Computed properties of Rh2CuAl (P4mm)

This crystal was derived from Ag2CuAl (P4mm) by replacing Ag by Rh.

How was it computed?
The geometry is from r2SCAN (our DFT code, 500 eV cutoff) under symmetry constraints. Values from the hybrid HSE06 (our DFT code) follow a separate relaxation.

Computing times, on virtual CPUs of a shared AMD EPYC server
Method | k-points | One run
r2SCAN (our DFT code) | 12×12×6 | 43 s on 1 CPU
r2SCAN+rVV10 (VASP) | 12×12×6 | not given
MS-B86bl (VASP) | 12×12×6 | not given
HSE06 (our DFT code) | 10×10×5 | 67 s on 2 CPUs
HISS (our DFT code) | 10×10×5 | 79 s on 2 CPUs
One run is the wall time to compute the 4-atom cell from scratch, at fixed geometry with those k-points, plus any analysis of its bands, orbitals and charges, which differs between methods.

A machine-learned potential finds that this structure, once disturbed, distorts and gains at least 30 meV per atom. The plasma energy is the unscreened one, from the bands' slopes on the Fermi surface, which was sampled on a fine grid of its own, and not on the k-mesh. It is not the plasmon's energy, which is shifted by transitions between bands. Among metals that have been measured, Drude fits to optical data mostly come within 10% of such values for simple and noble metals. They are up to about 40% lower for transition metals and their compounds, and lower still for strongly correlated ones. The mean over directions is a root mean square, and can be far from the value in any one direction: here the values in the basal plane and along c differ by a factor of up to 1.8. The product ρλ of resistivity and mean free path follows from the Fermi surface alone, which was sampled on a fine grid of its own, and not on the k-mesh. It assumes one mean free path λ for all electrons, and gives neither ρ nor λ by itself. The smaller it is, the less resistivity a thin film's or wire's surfaces add. As a guide to real films it is rough: among metals that have been measured, fits to resistivity against thickness match it for some, and are larger for most, at times tenfold. The mean over directions is a harmonic one, and can be far from the value in any one direction: here the values in the basal plane and along c differ by a factor of up to 5.0. HSE06 tends to make a metal's bands too wide and its moments too large, so a GGA is often nearer to measurement.

What does the calculation predict?
Method | Formation energy (eV/atom) | Volume per atom (Å³) | Drude plasma energy (mean over directions), in eV | Resistivity times mean free path, ρλ (mean over directions), in 10⁻¹⁶ Ω m²
r2SCAN | −0.344 | 13.08 | 4.72 | 8.7
HSE06 | −0.414 | 13.04 | n/a | n/a

It has no band gap in r2SCAN, and the states at the Fermi level are mainly Rh d. It has none in HSE06 or HISS either. The machine-learned potential PET-MAD-S 1.6 has no result, as it relaxes the crystal to another structure.

What is known of its stability?
At 0 K, PBEsol in our DFT code finds no imaginary vibration at the zone centre.

Where are the atoms?
data_Rh2CuAl
_symmetry_space_group_name_H-M 'P4mm'
_symmetry_Int_Tables_number 99
_cell_length_a 2.92
_cell_length_b 2.92
_cell_length_c 6.134
_cell_angle_alpha 90
_cell_angle_beta 90
_cell_angle_gamma 90
loop_
_atom_site_label
_atom_site_fract_x
_atom_site_fract_y
_atom_site_fract_z
Al1 0.5 0.5 0.7622
Cu1 0 0 0.5341
Rh1 0 0 0.9962
Rh2 0.5 0.5 0.2915